Relaxed structures: GeO2

A uniaxial stress strained GeO2 along [100]. Positive strain is tensile. The atoms and the rest of the lattice relaxed, so that the only stress is the imposed one.

GeO2 (Ima2), relaxed in r2SCAN+SOC:
{"group": "Ima2", "cell": {"a": 10.895, "b": 8.324, "c": 5.085}, "sites": [["Ge", "8c", 0.1051, 0.639, 0.4995], ["O", "4a", 0, 0, 0.8858], ["O", "4b", 0.25, 0.5584, 0.4339], ["O", "8c", 0.0853, 0.6785, 0.8336]]}

GeO2 (Ima2), -2% uniaxial strain along [100], relaxed in r2SCAN (doubtful: two programs disagree under PBEsol):
{"group": "Ima2", "cell": {"a": 10.676, "b": 8.526, "c": 5.108}, "sites": [["Ge", "8c", 0.1005, 0.6427, 0.5002], ["O", "4a", 0, 0, 0.8852], ["O", "4b", 0.25, 0.5695, 0.4371], ["O", "8c", 0.0763, 0.6811, 0.8316]]}

GeO2 (Ima2), -2% uniaxial strain along [100], relaxed in PBEsol (doubtful: two programs disagree under PBEsol):
{"group": "Ima2", "cell": {"a": 10.698, "b": 8.509, "c": 5.105}, "sites": [["Ge", "8c", 0.1011, 0.6424, 0.5007], ["O", "4a", 0, 0, 0.8802], ["O", "4b", 0.25, 0.5658, 0.434], ["O", "8c", 0.0769, 0.6785, 0.8352]]}

GeO2 (Ima2), -2% uniaxial strain along [100], relaxed in r2SCAN+SOC:
{"group": "Ima2", "cell": {"a": 10.676, "b": 8.525, "c": 5.108}, "sites": [["Ge", "8c", 0.1005, 0.6427, 0.5002], ["O", "4a", 0, 0, 0.8852], ["O", "4b", 0.25, 0.5695, 0.4372], ["O", "8c", 0.0763, 0.6811, 0.8316]]}

GeO2 (Ima2), -1% uniaxial strain along [100], relaxed in r2SCAN (doubtful: two programs disagree under PBEsol):
{"group": "Ima2", "cell": {"a": 10.785, "b": 8.428, "c": 5.096}, "sites": [["Ge", "8c", 0.1029, 0.6409, 0.4999], ["O", "4a", 0, 0, 0.8855], ["O", "4b", 0.25, 0.5638, 0.4355], ["O", "8c", 0.081, 0.6798, 0.8327]]}

GeO2 (Ima2), -1% uniaxial strain along [100], relaxed in PBEsol (doubtful: two programs disagree under PBEsol):
{"group": "Ima2", "cell": {"a": 10.807, "b": 8.41, "c": 5.093}, "sites": [["Ge", "8c", 0.1034, 0.6405, 0.5003], ["O", "4a", 0, 0, 0.8805], ["O", "4b", 0.25, 0.5603, 0.4325], ["O", "8c", 0.0815, 0.6772, 0.8362]]}

GeO2 (Ima2), -1% uniaxial strain along [100], relaxed in r2SCAN+SOC:
{"group": "Ima2", "cell": {"a": 10.785, "b": 8.428, "c": 5.096}, "sites": [["Ge", "8c", 0.1029, 0.6409, 0.4999], ["O", "4a", 0, 0, 0.8855], ["O", "4b", 0.25, 0.5639, 0.4355], ["O", "8c", 0.0809, 0.6798, 0.8327]]}

GeO2 (Ima2), +1% uniaxial strain along [100], relaxed in r2SCAN (doubtful: two programs disagree under PBEsol):
{"group": "Ima2", "cell": {"a": 11.003, "b": 8.221, "c": 5.076}, "sites": [["Ge", "8c", 0.1071, 0.6371, 0.4991], ["O", "4a", 0, 0, 0.8864], ["O", "4b", 0.25, 0.5533, 0.4326], ["O", "8c", 0.0893, 0.6772, 0.8344]]}

GeO2 (Ima2), +1% uniaxial strain along [100], relaxed in PBEsol (doubtful: two programs disagree under PBEsol):
{"group": "Ima2", "cell": {"a": 11.025, "b": 8.203, "c": 5.073}, "sites": [["Ge", "8c", 0.1075, 0.6368, 0.4995], ["O", "4a", 0, 0, 0.8814], ["O", "4b", 0.25, 0.5499, 0.4298], ["O", "8c", 0.0898, 0.6745, 0.8379]]}

GeO2 (Ima2), +1% uniaxial strain along [100], relaxed in r2SCAN+SOC:
{"group": "Ima2", "cell": {"a": 11.003, "b": 8.22, "c": 5.076}, "sites": [["Ge", "8c", 0.1071, 0.6371, 0.4991], ["O", "4a", 0, 0, 0.8863], ["O", "4b", 0.25, 0.5533, 0.4326], ["O", "8c", 0.0893, 0.6771, 0.8344]]}

GeO2 (Ima2), +2% uniaxial strain along [100], relaxed in r2SCAN (doubtful: two programs disagree under PBEsol):
{"group": "Ima2", "cell": {"a": 11.112, "b": 8.112, "c": 5.067}, "sites": [["Ge", "8c", 0.1089, 0.6353, 0.4988], ["O", "4a", 0, 0, 0.887], ["O", "4b", 0.25, 0.5483, 0.4313], ["O", "8c", 0.093, 0.6758, 0.8351]]}

GeO2 (Ima2), +2% uniaxial strain along [100], relaxed in PBEsol (doubtful: two programs disagree under PBEsol):
{"group": "Ima2", "cell": {"a": 11.134, "b": 8.094, "c": 5.065}, "sites": [["Ge", "8c", 0.1093, 0.635, 0.4992], ["O", "4a", 0, 0, 0.8819], ["O", "4b", 0.25, 0.5451, 0.4287], ["O", "8c", 0.0934, 0.6731, 0.8385]]}

GeO2 (Ima2), +2% uniaxial strain along [100], relaxed in r2SCAN+SOC:
{"group": "Ima2", "cell": {"a": 11.111, "b": 8.112, "c": 5.067}, "sites": [["Ge", "8c", 0.1089, 0.6353, 0.4988], ["O", "4a", 0, 0, 0.8869], ["O", "4b", 0.25, 0.5483, 0.4313], ["O", "8c", 0.093, 0.6758, 0.8351]]}

GeO2 (Ima2), +2% uniaxial strain along [100], other dimensions held, relaxed in r2SCAN (doubtful: two programs disagree under PBEsol):
{"group": "Ima2", "cell": {"a": 11.112, "b": 8.326, "c": 5.085}, "sites": [["Ge", "8c", 0.1074, 0.6366, 0.4979], ["O", "4a", 0, 0, 0.8928], ["O", "4b", 0.25, 0.5546, 0.435], ["O", "8c", 0.0896, 0.6808, 0.8312]]}

GeO2 (Ima2), +2% uniaxial strain along [100], other dimensions held, relaxed in PBEsol (doubtful: two programs disagree under PBEsol):
{"group": "Ima2", "cell": {"a": 11.134, "b": 8.308, "c": 5.083}, "sites": [["Ge", "8c", 0.1078, 0.6363, 0.4983], ["O", "4a", 0, 0, 0.8875], ["O", "4b", 0.25, 0.5514, 0.4322], ["O", "8c", 0.09, 0.678, 0.8348]]}

GeO2 (Ima2), +2% uniaxial strain along [100], other dimensions held, relaxed in r2SCAN+SOC:
{"group": "Ima2", "cell": {"a": 11.111, "b": 8.326, "c": 5.085}, "sites": [["Ge", "8c", 0.1074, 0.6367, 0.4979], ["O", "4a", 0, 0, 0.8928], ["O", "4b", 0.25, 0.5547, 0.4349], ["O", "8c", 0.0896, 0.6807, 0.8312]]}
